Relaxed structures: VW3Se8

One point defect at a time was put into VW3Se8: W vacancy (site 1 of 3); W vacancy (site 3 of 3). The perfect cell has 24 atoms. Its lattice was held, and the atoms relaxed.

VW3Se8 (Pmm2), relaxed in SCAN+rVV10 (VASP):
{"group": "Pmm2", "cell": {"a": 3.293, "b": 13.03, "c": 5.714}, "sites": [["Se", "2g", 0, 0.1248, 0.6775], ["Se", "2g", 0, 0.3726, 0.3294], ["Se", "2h", 0.5, 0.123, 0.1646], ["Se", "2h", 0.5, 0.3727, 0.8293], ["V", "1c", 0.5, 0, 0.8276], ["W", "1a", 0, 0, 0.3464], ["W", "1b", 0, 0.5, 0.6622], ["W", "1d", 0.5, 0.5, 0.1624]]}

A neutral W vacancy (site 1 of 3) in VW3Se8 (Pmm2), 24-atom cell, relaxed in r2SCAN+D3(BJ) (VASP):
{"group": "Amm2", "cell": {"a": 12.897, "b": 6.605, "c": 11.461}, "sites": [["Se", "4c", 0.1207, 0, 0.6661], ["Se", "4c", 0.1241, 0, 0.1573], ["Se", "4c", 0.3709, 0, 0.8337], ["Se", "4c", 0.371, 0, 0.3336], ["Se", "8f", 0.1262, 0.2482, 0.9211], ["Se", "8f", 0.3711, 0.2497, 0.5838], ["V", "4d", 0, 0.2392, 0.079], ["W", "2a", 0, 0, 0.8418], ["W", "2b", 0.5, 0, 0.167], ["W", "2b", 0.5, 0, 0.6672], ["W", "4e", 0.5, 0.25, 0.9171]]}

A neutral W vacancy (site 1 of 3) in VW3Se8 (Pmm2), 24-atom cell, relaxed in rev-vdW-DF2 (VASP):
{"group": "Amm2", "cell": {"a": 12.9, "b": 6.611, "c": 11.471}, "sites": [["Se", "4c", 0.1227, 0, 0.6663], ["Se", "4c", 0.1252, 0, 0.1581], ["Se", "4c", 0.3693, 0, 0.8334], ["Se", "4c", 0.3694, 0, 0.3333], ["Se", "8f", 0.127, 0.2499, 0.9212], ["Se", "8f", 0.3695, 0.2497, 0.5835], ["V", "4d", 0, 0.2418, 0.0804], ["W", "2a", 0, 0, 0.8404], ["W", "2b", 0.5, 0, 0.1667], ["W", "2b", 0.5, 0, 0.667], ["W", "4e", 0.5, 0.25, 0.9168]]}

A neutral W vacancy (site 1 of 3) in VW3Se8 (Pmm2), 24-atom cell, relaxed in SCAN+rVV10 (VASP):
{"group": "Amm2", "cell": {"a": 13.03, "b": 6.586, "c": 11.428}, "sites": [["Se", "4c", 0.119, 0, 0.6695], ["Se", "4c", 0.1237, 0, 0.1595], ["Se", "4c", 0.3725, 0, 0.831], ["Se", "4c", 0.3726, 0, 0.3309], ["Se", "8f", 0.1251, 0.2483, 0.9241], ["Se", "8f", 0.3727, 0.2497, 0.581], ["V", "4d", 0, 0.2385, 0.0821], ["W", "2a", 0, 0, 0.8455], ["W", "2b", 0.5, 0, 0.1641], ["W", "2b", 0.5, 0, 0.6644], ["W", "4e", 0.5, 0.25, 0.9142]]}

A neutral W vacancy (site 3 of 3) in VW3Se8 (Pmm2), 24-atom cell, spin-polarized, relaxed in r2SCAN+D3(BJ) (VASP):
{"group": "Amm2", "cell": {"a": 12.897, "b": 6.605, "c": 11.461}, "sites": [["Se", "4c", 0.1261, 0, 0.163], ["Se", "4c", 0.1264, 0, 0.6631], ["Se", "4c", 0.3707, 0, 0.3351], ["Se", "4c", 0.3759, 0, 0.8341], ["Se", "8f", 0.1253, 0.2499, 0.9179], ["Se", "8f", 0.3713, 0.2493, 0.5839], ["V", "4d", 0, 0.2498, 0.587], ["W", "2a", 0, 0, 0.3297], ["W", "2a", 0, 0, 0.8295], ["W", "2b", 0.5, 0, 0.6597], ["W", "4e", 0.5, 0.2379, 0.4214]]}

A neutral W vacancy (site 3 of 3) in VW3Se8 (Pmm2), 24-atom cell, spin-polarized, relaxed in rev-vdW-DF2 (VASP):
{"group": "Amm2", "cell": {"a": 12.9, "b": 6.611, "c": 11.471}, "sites": [["Se", "4c", 0.1255, 0, 0.163], ["Se", "4c", 0.1265, 0, 0.6631], ["Se", "4c", 0.3707, 0, 0.333], ["Se", "4c", 0.3718, 0, 0.8336], ["Se", "8f", 0.1273, 0.2497, 0.9191], ["Se", "8f", 0.3713, 0.2479, 0.0845], ["V", "4d", 0, 0.2491, 0.5846], ["W", "2a", 0, 0, 0.3319], ["W", "2a", 0, 0, 0.8312], ["W", "2b", 0.5, 0, 0.6637], ["W", "4e", 0.5, 0.2446, 0.4188]]}

A neutral W vacancy (site 3 of 3) in VW3Se8 (Pmm2), 24-atom cell, spin-polarized, relaxed in SCAN+rVV10 (VASP):
{"group": "Amm2", "cell": {"a": 13.03, "b": 6.586, "c": 11.428}, "sites": [["Se", "4c", 0.125, 0, 0.162], ["Se", "4c", 0.1251, 0, 0.662], ["Se", "4c", 0.3718, 0, 0.3364], ["Se", "4c", 0.3778, 0, 0.8353], ["Se", "8f", 0.1238, 0.2498, 0.9167], ["Se", "8f", 0.3724, 0.2492, 0.585], ["V", "4d", 0, 0.2496, 0.0863], ["W", "2a", 0, 0, 0.3282], ["W", "2a", 0, 0, 0.828], ["W", "2b", 0.5, 0, 0.6605], ["W", "4e", 0.5, 0.2372, 0.4228]]}
